Relaxed structures: MoN

Films of MoN with (11-20) faces were cut to different thicknesses. Each has the bulk's composition, and bare surfaces. The in-plane lattice was held at the bulk's, and all atoms relaxed.

The (11-20) surface of MoN (P63/mmc), 7.1 Å film, relaxed in LDA (VASP):
40
Lattice="11.255 0 0 0 4.885 0 0 0 18.6407" pbc="T T F"
N 7.014 0.893 6.567
N 9.869 0.893 6.567
Mo 8.441 2.324 6.61
Mo 2.814 2.561 6.61
N 1.386 3.992 6.567
N 4.241 3.992 6.567
Mo 0 2.442 6.689
Mo 5.627 2.442 6.689
Mo 0 0 7.833
Mo 5.627 0 7.833
Mo 8.441 0.025 7.853
N 1.473 1.602 7.892
N 4.155 1.602 7.892
N 7.1 3.283 7.892
N 9.782 3.283 7.892
Mo 2.814 4.86 7.853
N 7.093 0.821 9.32
N 9.789 0.821 9.32
Mo 0 2.442 9.32
Mo 2.814 2.4 9.32
Mo 5.627 2.442 9.32
Mo 8.441 2.485 9.32
N 1.466 4.064 9.32
N 4.162 4.064 9.32
N 1.473 1.602 10.749
N 4.155 1.602 10.749
N 7.1 3.283 10.749
N 9.782 3.283 10.749
Mo 0 0 10.808
Mo 5.627 0 10.808
Mo 8.441 0.025 10.788
Mo 2.814 4.86 10.788
Mo 8.441 2.324 12.031
Mo 0 2.442 11.952
Mo 5.627 2.442 11.952
Mo 2.814 2.561 12.031
N 7.014 0.893 12.074
N 9.869 0.893 12.074
N 1.386 3.992 12.074
N 4.241 3.992 12.074
